Relaxed structures: IrS2

In IrS2, every Ir atom was replaced by Ti, Rh or Pt. Each began in the structure of IrS2, and the atoms and the lattice relaxed within its symmetry.

IrS2 (Pa-3), relaxed in PBEsol:
{"group": "Pa-3", "cell": {"a": 5.672}, "sites": [["Ir", "4a", 0, 0, 0], ["S", "8c", 0.1321, 0.6321, 0.8679]]}

TiS2 (Pa-3), unstable to distortion according to a learned potential, relaxed in PBEsol:
{"group": "Pa-3", "cell": {"a": 5.929}, "sites": [["S", "8c", 0.142, 0.642, 0.858], ["Ti", "4a", 0, 0, 0]]}

PtS2 (Pa-3), relaxed in PBEsol:
{"group": "Pa-3", "cell": {"a": 5.817}, "sites": [["Pt", "4a", 0, 0, 0], ["S", "8c", 0.1399, 0.6399, 0.8601]]}
